Relaxed structures: Sc4C2SbTe

Films of Sc4C2SbTe with (11-20) faces were cut to different thicknesses. Each has the bulk's composition, and bare surfaces. The in-plane lattice was held at the bulk's, and all atoms relaxed.

The (11-20) surface of Sc4C2SbTe (P-6m2), 3.4 Å film, relaxed in r2SCAN:
16
Lattice="13.7006 0 0 0 6.0536 0 0 0 14.7187" pbc="T T F"
Te 6.85 1.344 5.776
Sc 2.351 0.664 6.666
Sc 11.349 0.664 6.666
Sb 0 2.471 6.797
Sc 4.987 3.442 6.779
Sc 8.714 3.442 6.779
C 3.656 5.084 7.133
C 10.045 5.084 7.133
C 3.656 2.057 7.586
C 10.045 2.057 7.586
Sc 4.987 0.416 7.94
Sc 8.714 0.416 7.94
Sb 0 5.498 7.921
Sc 2.351 3.691 8.053
Sc 11.349 3.691 8.053
Te 6.85 4.371 8.943

The (11-20) surface of Sc4C2SbTe (P-6m2), 3.4 Å film, relaxed in PBEsol:
16
Lattice="13.7032 0 0 0 5.9548 0 0 0 14.7187" pbc="T T F"
Te 6.852 1.278 5.832
Sc 2.357 0.653 6.652
Sc 11.346 0.653 6.652
Sc 4.986 3.404 6.744
Sc 8.718 3.404 6.744
Sb 0 2.423 6.821
C 3.658 5.01 7.162
C 10.046 5.01 7.162
C 3.658 2.033 7.557
C 10.046 2.033 7.557
Sb 0 5.4 7.898
Sc 4.986 0.427 7.975
Sc 8.718 0.427 7.975
Sc 2.357 3.63 8.066
Sc 11.346 3.63 8.066
Te 6.852 4.256 8.886

The (11-20) surface of Sc4C2SbTe (P-6m2), 5.2 Å film, relaxed in r2SCAN:
24
Lattice="13.7006 0 0 0 6.0536 0 0 0 16.4374" pbc="T T F"
Te 6.85 1.443 5.721
Sb 0 2.463 6.198
Sc 2.416 0.743 6.525
Sc 11.285 0.743 6.525
Sc 4.683 3.256 6.574
Sc 9.018 3.256 6.574
C 3.521 5.033 6.754
C 10.18 5.033 6.754
Sc 4.779 0.07 8.219
Sc 8.922 0.07 8.219
Sb 0 0.231 8.219
C 3.554 2.03 8.219
C 10.147 2.03 8.219
Sc 2.212 3.98 8.219
Sc 11.488 3.98 8.219
Te 6.85 4.206 8.219
C 3.521 5.033 9.684
C 10.18 5.033 9.684
Sc 2.416 0.743 9.912
Sc 11.285 0.743 9.912
Sc 4.683 3.256 9.863
Sc 9.018 3.256 9.863
Sb 0 2.463 10.24
Te 6.85 1.443 10.716

The (11-20) surface of Sc4C2SbTe (P-6m2), 5.2 Å film, relaxed in PBEsol:
24
Lattice="13.7032 0 0 0 5.9548 0 0 0 16.4374" pbc="T T F"
Te 6.852 1.35 5.847
Sb 0 2.472 6.275
Sc 2.418 0.759 6.554
Sc 11.285 0.759 6.554
Sc 4.687 3.187 6.587
Sc 9.016 3.187 6.587
C 3.532 4.959 6.764
C 10.171 4.959 6.764
Sc 4.798 0.07 8.219
Sc 8.905 0.07 8.219
Sb 0 0.198 8.219
C 3.552 1.998 8.219
C 10.151 1.998 8.219
Sc 2.233 3.923 8.219
Sc 11.471 3.923 8.219
Te 6.852 4.101 8.219
C 3.532 4.959 9.673
C 10.171 4.959 9.673
Sc 2.418 0.759 9.883
Sc 11.285 0.759 9.883
Sc 4.687 3.187 9.851
Sc 9.016 3.187 9.851
Sb 0 2.472 10.163
Te 6.852 1.35 10.59

The (11-20) surface of Sc4C2SbTe (P-6m2), 6.9 Å film, relaxed in r2SCAN:
32
Lattice="13.7006 0 0 0 6.0536 0 0 0 18.1561" pbc="T T F"
Te 6.85 1.433 5.614
Sb 0 2.434 6.204
Sc 2.417 0.763 6.542
Sc 11.284 0.763 6.542
Sc 4.723 3.241 6.557
Sc 8.978 3.241 6.557
C 3.516 5.022 6.888
C 10.185 5.022 6.888
C 3.538 2.035 7.989
C 10.163 2.035 7.989
Sb 0 0.132 8.051
Sc 2.175 3.892 8.091
Sc 11.526 3.892 8.091
Te 6.85 4.251 8.108
Sc 4.716 0.09 8.235
Sc 8.984 0.09 8.235
Sc 4.716 3.117 9.921
Sc 8.984 3.117 9.921
Te 6.85 1.224 10.048
Sc 2.175 0.866 10.065
Sc 11.526 0.866 10.065
Sb 0 3.159 10.105
C 3.538 5.062 10.167
C 10.163 5.062 10.167
C 3.516 1.995 11.268
C 10.185 1.995 11.268
Sc 4.723 0.214 11.599
Sc 8.978 0.214 11.599
Sc 2.417 3.79 11.614
Sc 11.284 3.79 11.614
Sb 0 5.461 11.952
Te 6.85 4.46 12.542

The (11-20) surface of Sc4C2SbTe (P-6m2), 6.9 Å film, relaxed in PBEsol:
32
Lattice="13.7032 0 0 0 5.9548 0 0 0 18.1561" pbc="T T F"
Te 6.852 1.305 5.826
Sb 0 2.463 6.338
Sc 2.391 0.773 6.593
Sc 11.312 0.773 6.593
Sc 4.708 3.171 6.596
Sc 8.996 3.171 6.596
C 3.523 4.951 6.901
C 10.181 4.951 6.901
C 3.535 2.001 8.033
C 10.168 2.001 8.033
Sb 0 0.076 8.087
Te 6.852 4.145 8.113
Sc 4.762 0.105 8.202
Sc 8.942 0.105 8.202
Sc 2.221 3.861 8.168
Sc 11.482 3.861 8.168
Sc 2.221 0.883 9.988
Sc 11.482 0.883 9.988
Te 6.852 1.168 10.043
Sc 4.762 3.083 9.954
Sc 8.942 3.083 9.954
Sb 0 3.054 10.069
C 3.535 4.978 10.123
C 10.168 4.978 10.123
C 3.523 1.974 11.256
C 10.181 1.974 11.256
Sc 4.708 0.194 11.56
Sc 8.996 0.194 11.56
Sc 2.391 3.75 11.564
Sc 11.312 3.75 11.564
Sb 0 5.44 11.818
Te 6.852 4.283 12.33

The (11-20) surface of Sc4C2SbTe (P-6m2), 8.6 Å film, relaxed in r2SCAN:
40
Lattice="13.7006 0 0 0 6.0536 0 0 0 19.8748" pbc="T T F"
Te 6.85 1.457 5.528
Sb 0 2.492 6.427
Sc 4.714 3.212 6.534
Sc 8.987 3.212 6.534
Sc 2.394 0.75 6.555
Sc 11.306 0.75 6.555
C 3.541 5.023 6.778
C 10.159 5.023 6.778
Sb 0 6.027 8.04
C 3.537 2.013 8.126
C 10.164 2.013 8.126
Te 6.85 4.17 8.054
Sc 4.75 0.031 8.196
Sc 8.95 0.031 8.196
Sc 2.262 3.994 8.158
Sc 11.439 3.994 8.158
Sc 2.296 0.955 9.937
Sc 11.404 0.955 9.937
Te 6.85 1.167 9.937
Sc 4.66 3.082 9.937
Sc 9.04 3.082 9.937
Sb 0 3.214 9.937
C 3.514 5.07 9.937
C 10.187 5.07 9.937
Sc 4.75 0.031 11.679
Sc 8.95 0.031 11.679
C 3.537 2.013 11.749
C 10.164 2.013 11.749
Sc 2.262 3.994 11.717
Sc 11.439 3.994 11.717
Te 6.85 4.17 11.821
Sb 0 6.027 11.835
C 3.541 5.023 13.097
C 10.159 5.023 13.097
Sc 2.394 0.75 13.32
Sc 11.306 0.75 13.32
Sc 4.714 3.212 13.341
Sc 8.987 3.212 13.341
Sb 0 2.492 13.448
Te 6.85 1.457 14.347

The (11-20) surface of Sc4C2SbTe (P-6m2), 8.6 Å film, relaxed in PBEsol:
40
Lattice="13.7032 0 0 0 5.9548 0 0 0 19.8748" pbc="T T F"
Te 6.852 1.322 5.73
Sc 2.397 0.777 6.635
Sc 11.307 0.777 6.635
Sc 4.714 3.145 6.575
Sc 8.989 3.145 6.575
Sb 0 2.593 6.773
C 3.55 4.958 6.805
C 10.154 4.958 6.805
Sb 0 5.854 8.036
C 3.563 1.986 8.146
C 10.14 1.986 8.146
Te 6.852 4.067 8.086
Sc 4.795 0.051 8.193
Sc 8.908 0.051 8.193
Sc 2.332 3.959 8.244
Sc 11.371 3.959 8.244
Sc 2.36 0.953 9.937
Sc 11.344 0.953 9.937
Te 6.852 1.115 9.937
Sb 0 2.941 9.937
Sc 4.713 3.027 9.937
Sc 8.99 3.027 9.937
C 3.552 4.991 9.937
C 10.152 4.991 9.937
Sc 2.332 3.959 11.631
Sc 11.371 3.959 11.631
Sc 4.795 0.051 11.682
Sc 8.908 0.051 11.682
C 3.563 1.986 11.729
C 10.14 1.986 11.729
Te 6.852 4.067 11.789
Sb 0 5.854 11.839
Sb 0 2.593 13.102
C 3.55 4.958 13.069
C 10.154 4.958 13.069
Sc 2.397 0.777 13.24
Sc 11.307 0.777 13.24
Sc 4.714 3.145 13.299
Sc 8.989 3.145 13.299
Te 6.852 1.322 14.145
